Monoclinic Pb3ZnO4 from first principles

This crystal was built from Sn3GeO4 (Cm; itself made from SnO by substitution) by replacing Ge by Zn, then replacing Sn by Pb.

How was it computed?
Structure relaxed by rev-vdW-DF2 in the program VASP. Also run on that structure: the hybrid HSE06@PBE (GPAW) and r2SCAN (VASP).

Computing times, on virtual CPUs of a shared server
Method | k-points | One run
rev-vdW-DF2 (VASP) | 9×9×1 | not given
r2SCAN (VASP) | 9×9×1 | not given
HSE06@PBE (GPAW) | 4×4×1 | 5.5 min on 8 CPUs
One run is the wall time to compute the 16-atom cell from scratch, at fixed geometry with those k-points, plus any analysis of its bands, orbitals and charges, which differs between methods.

The cell's proportions changed by 33% as it relaxed. A machine-learned potential finds that this structure, once disturbed, distorts and gains at least 42 meV per atom. The relaxed crystal lies within 0.1 Å of the higher symmetry R-3m. In a test of crystals so near a higher symmetry, about one in twenty had stopped over 1 meV per atom short of its minimum. Spin-orbit coupling is left out of the properties listed below, though the crystal holds Pb.

Where are the atoms?
The crystal is monoclinic (Cm). Its primitive cell in POSCAR format:
Pb3ZnO4
1.0
3.2748 -1.9173 -0.5597
3.2748 1.9173 -0.5597
-4.7914 0 24.8412
O Zn Pb
8 2 6
Direct
0.3692 0.3692 0.0228
0.7365 0.7365 0.2939
0.1279 0.1279 0.0912
0.1604 0.1604 0.3616
0.3586 0.3586 0.5129
0.3396 0.3396 0.7532
0.1443 0.1443 0.602
0.7634 0.7634 0.8209
0.0308 0.0308 0.517
0.4724 0.4724 0.5978
0.9958 0.9958 0.9928
0.0293 0.0293 0.2638
0.5014 0.5014 0.1212
0.8681 0.8681 0.3921
0.6319 0.6319 0.7227
0.4705 0.4705 0.851

What does the calculation predict?
Band gap (eV): rev-vdW-DF2 gives 0.81, HSE06@PBE gives 1.59, r2SCAN gives 1.09
Formation energy (eV/atom): rev-vdW-DF2 gives −1.143
Volume per atom (Å³): rev-vdW-DF2 gives 18.85

In rev-vdW-DF2 the gap is direct; the valence edge is mainly O p; the conduction edge is mainly O p and Zn s.